Computed properties of K2SnWO6 (P4/mmm)

The starting structure is that of KTaO3 (Pm-3m), with Ta replaced by equal parts of Sn and W in one ordered arrangement.

We optimised the atoms and lattice with plane-wave PBEsol in VASP, keeping the symmetry. For comparison we relaxed it with the machine-learned potential PET-OMat-S.

Computing times, on virtual CPUs of a shared server
Method | k-points | One run
PBEsol (VASP) | 8×8×4 | 2.9 min on 1 CPU
TPSS (VASP) | 8×8×4 | 99 s on 4 CPUs
PET-OMat-S | n/a | under 1 s on 1 CPU
One run is the wall time to compute the 10-atom cell from scratch, at fixed geometry with those k-points, plus any analysis of its bands, orbitals and charges, which differs between methods.

The density of states is a broadened average over interpolated bands, and can be 20% or more from the value at the Fermi level itself.

data_K2SnWO6
_symmetry_space_group_name_H-M 'P4/mmm'
_symmetry_Int_Tables_number 123
_cell_length_a 3.973
_cell_length_b 3.973
_cell_length_c 8.142
_cell_angle_alpha 90
_cell_angle_beta 90
_cell_angle_gamma 90
loop_
_atom_site_label
_atom_site_fract_x
_atom_site_fract_y
_atom_site_fract_z
O1 0 0.5 0
O2 0 0 0.2297
O3 0 0.5 0.5
K1 0.5 0.5 0.2614
Sn1 0 0 0.5
W1 0 0 0

Property | Method and value
Formation energy (eV/atom) | PBEsol gives −1.994
Volume per atom (Å³) | PBEsol gives 12.85, PET-OMat-S gives 13.47
Bulk modulus (GPa) | PET-OMat-S gives 136
Density of states at E_F (states/eV per atom) | PBEsol gives 0.08

It has no band gap in PBEsol, and the states at the Fermi level are mainly O p and W d.

At 0 K, PET-OMat-S finds it unstable, with imaginary vibration at the zone centre (down to 43i cm⁻¹).